Relaxed structures: InGaSe2

A uniaxial stress strained InGaSe2 along [11-20]. Positive strain is tensile. Indices refer to the conventional cell of the ordered crystal (R3m). The atoms and the rest of the lattice relaxed, so that the only stress is the imposed one.

InGaSe2 (R3m), +1.2% uniaxial strain along [11-20], relaxed in PBE+D3(BJ) (GPAW):
{"group": "Cm", "cell": {"a": 6.722, "b": 3.94, "c": 8.403, "beta": 105.7}, "sites": [["Ga", "2a", 0.0579, 0, 0.1692], ["In", "2a", 0.4489, 0.5, 0.8457], ["Se", "2a", 0.0569, 0.5, 0.6788], ["Se", "2a", 0.2703, 0.5, 0.3083]]}

InGaSe2 (R3m), +2.4% uniaxial strain along [11-20], relaxed in PBE+D3(BJ) (GPAW):
{"group": "Cm", "cell": {"a": 6.7, "b": 3.987, "c": 8.383, "beta": 105.94}, "sites": [["Ga", "2a", 0.0597, 0, 0.1698], ["In", "2a", 0.449, 0.5, 0.8451], ["Se", "2a", 0.0542, 0.5, 0.6788], ["Se", "2a", 0.2712, 0.5, 0.3083]]}

InGaSe2 (R3m), +3.6% uniaxial strain along [11-20], relaxed in PBE+D3(BJ) (GPAW):
{"group": "Cm", "cell": {"a": 6.679, "b": 4.034, "c": 8.367, "beta": 106.28}, "sites": [["Ga", "2a", 0.0613, 0, 0.1704], ["In", "2a", 0.4491, 0.5, 0.8444], ["Se", "2a", 0.0511, 0.5, 0.6788], ["Se", "2a", 0.2725, 0.5, 0.3084]]}

InGaSe2 (R3m), +3.6% uniaxial strain along [11-20], other dimensions held, relaxed in PBE+D3(BJ) (GPAW):
{"group": "Cm", "cell": {"a": 6.744, "b": 4.034, "c": 8.42, "beta": 105.48}, "sites": [["Ga", "2a", 0.4418, 0.5, 0.831], ["In", "2a", 0.0495, 0, 0.1546], ["Se", "2a", 0.2325, 0, 0.6949], ["Se", "2a", 0.4422, 0, 0.3175]]}
